Relaxed structures: Sc4RuCo3

In Sc4RuCo3, one Sc atom in 16 (next to 8 Co) was replaced by Lu or Ta. All runs used one cell of 32 atoms, in which the atoms and the lattice relaxed.

Sc4RuCo3 (P4/mmm), relaxed in r2SCAN:
{"group": "P4/mmm", "cell": {"a": 3.13, "c": 12.474}, "sites": [["Co", "1c", 0.5, 0.5, 0], ["Co", "2h", 0.5, 0.5, 0.2453], ["Ru", "1d", 0.5, 0.5, 0.5], ["Sc", "2g", 0, 0, 0.1245], ["Sc", "2g", 0, 0, 0.3733]]}

Lu substituting for Sc (next to 8 Co) in Sc4RuCo3 (P4/mmm), 1 in 16, relaxed in PBEsol:
{"group": "I4mm", "cell": {"a": 6.225, "c": 24.748}, "sites": [["Co", "8c", 0.2462, 0.2462, 0.6236], ["Co", "8c", 0.2466, 0.2466, 0.4989], ["Co", "8c", 0.2498, 0.2498, 0.8772], ["Lu", "2a", 0, 0, 0.062], ["Ru", "8c", 0.25, 0.25, 0.2503], ["Sc", "2a", 0, 0, 0.1873], ["Sc", "2a", 0, 0, 0.3137], ["Sc", "2a", 0, 0, 0.4374], ["Sc", "2a", 0, 0, 0.562], ["Sc", "2a", 0, 0, 0.6868], ["Sc", "2a", 0, 0, 0.8135], ["Sc", "2a", 0, 0, 0.9369], ["Sc", "4b", 0, 0.5, 0.0622], ["Sc", "4b", 0, 0.5, 0.1868], ["Sc", "4b", 0, 0.5, 0.3137], ["Sc", "4b", 0, 0.5, 0.4376]]}

Lu substituting for Sc (next to 8 Co) in Sc4RuCo3 (P4/mmm), 1 in 16, relaxed in r2SCAN:
{"group": "I4mm", "cell": {"a": 6.276, "c": 25.011}, "sites": [["Co", "8c", 0.2464, 0.2464, 0.6237], ["Co", "8c", 0.2468, 0.2468, 0.499], ["Co", "8c", 0.2499, 0.2499, 0.8771], ["Lu", "2a", 0, 0, 0.0621], ["Ru", "8c", 0.25, 0.25, 0.7503], ["Sc", "2a", 0, 0, 0.1876], ["Sc", "2a", 0, 0, 0.3134], ["Sc", "2a", 0, 0, 0.4372], ["Sc", "2a", 0, 0, 0.5622], ["Sc", "2a", 0, 0, 0.6871], ["Sc", "2a", 0, 0, 0.8132], ["Sc", "2a", 0, 0, 0.9368], ["Sc", "4b", 0, 0.5, 0.0623], ["Sc", "4b", 0, 0.5, 0.1871], ["Sc", "4b", 0, 0.5, 0.3134], ["Sc", "4b", 0, 0.5, 0.4374]]}

Ta substituting for Sc (next to 8 Co) in Sc4RuCo3 (P4/mmm), 1 in 16, spin-polarized, relaxed in PBEsol:
{"group": "I4mm", "cell": {"a": 6.216, "c": 24.609}, "sites": [["Co", "8c", 0.2408, 0.2408, 0.1204], ["Co", "8c", 0.2412, 0.2412, 0.0021], ["Co", "8c", 0.2489, 0.2489, 0.3779], ["Ru", "8c", 0.2497, 0.2497, 0.7496], ["Sc", "2a", 0, 0, 0.1871], ["Sc", "2a", 0, 0, 0.3139], ["Sc", "2a", 0, 0, 0.4384], ["Sc", "2a", 0, 0, 0.562], ["Sc", "2a", 0, 0, 0.6861], ["Sc", "2a", 0, 0, 0.8134], ["Sc", "2a", 0, 0, 0.9371], ["Sc", "4b", 0, 0.5, 0.0619], ["Sc", "4b", 0, 0.5, 0.1863], ["Sc", "4b", 0, 0.5, 0.3136], ["Sc", "4b", 0, 0.5, 0.438], ["Ta", "2a", 0, 0, 0.0621]]}

Ta substituting for Sc (next to 8 Co) in Sc4RuCo3 (P4/mmm), 1 in 16, spin-polarized, relaxed in r2SCAN (doubtful):
{"group": "I4mm", "cell": {"a": 6.312, "c": 25.032}, "sites": [["Co", "8c", 0.2406, 0.2406, 0.1215], ["Co", "8c", 0.2413, 0.2413, 0.0023], ["Co", "8c", 0.249, 0.249, 0.3768], ["Ru", "8c", 0.2496, 0.2496, 0.7495], ["Sc", "2a", 0, 0, 0.1872], ["Sc", "2a", 0, 0, 0.3133], ["Sc", "2a", 0, 0, 0.4382], ["Sc", "2a", 0, 0, 0.5624], ["Sc", "2a", 0, 0, 0.6866], ["Sc", "2a", 0, 0, 0.8131], ["Sc", "2a", 0, 0, 0.9372], ["Sc", "4b", 0, 0.5, 0.0622], ["Sc", "4b", 0, 0.5, 0.1868], ["Sc", "4b", 0, 0.5, 0.3132], ["Sc", "4b", 0, 0.5, 0.4377], ["Ta", "2a", 0, 0, 0.0621]]}
